Crystal record: HfZrPd6 (P4/mmm)

HfZrPd6 was modelled from TiPd3 (Pm-3m) by making a 2 + 2 superlattice of Ti and Hf (001) planes, then replacing Ti by Zr.

r2SCAN: meta-GGA DFT (our DFT code), gave the structure
HSE06: hybrid DFT (our DFT code), at the r2SCAN geometry
PBEsol: plane-wave DFT (our DFT code), relaxed for itself
PET-OMat-S: machine-learned potential, relaxed for itself

Computing times, on virtual CPUs of a shared AMD EPYC server
Method | k-points | One run
r2SCAN (our DFT code) | 8×8×2 | 2.5 min on 1 CPU
r2SCAN (GPAW) | 8×8×2 | not given
PBEsol (our DFT code) | 8×8×2 | 1.7 min on 1 CPU
MGGAC (VASP) | 8×8×2 | not given
r2SCAN (our DFT code, second run) | 8×8×2 | 73 s on 4 CPUs
HSE06 (our DFT code) | 8×8×2 | 92 s on 12 CPUs
HSE03 (our DFT code) | 8×8×2 | 80 s on 12 CPUs
PET-OMat-S | n/a | under 1 s on 1 CPU
One run is the wall time to compute the 16-atom cell from scratch, at fixed geometry with those k-points, plus any analysis of its bands, orbitals and charges, which differs between methods.

HSE06 tends to make a metal's bands too wide and its moments too large, so a GGA is often nearer to measurement. The density of states is a broadened average over interpolated bands, and can be 20% or more from the value at the Fermi level itself. A review of the runs doubts the density of states, as the average over energy may be far from the value at the Fermi level itself, and can even change the other way.

The crystal is tetragonal, P4/mmm (No. 123), with a = 3.989 Å, c = 15.964 Å. Its sites are Hf 2g (0, 0, 0.1246); Zr 2g (0, 0, 0.3745); Pd 2f (0, 1/2, 0), 4i (0, 1/2, 0.2486), 2e (0, 1/2, 1/2), 2h (1/2, 1/2, 0.1243), 2h (1/2, 1/2, 0.3743).

At 0 K, PET-OMat-S finds no imaginary vibration in a supercell of 64 atoms.

Property | r2SCAN | HSE06 | PBEsol | PET-OMat-S
Formation energy (eV/atom) | −0.851 | n/a | −0.861 | −0.844
Volume per atom (Å³) | 15.88 | n/a | 15.56 | 16.20
Bulk modulus (GPa) | n/a | n/a | n/a | 170
Density of states within 0.4 eV of E_F (states/eV per atom) | 0.58 | 0.41 | 0.60 | n/a

It has no band gap in r2SCAN. It has none in HSE06 or HSE03 either.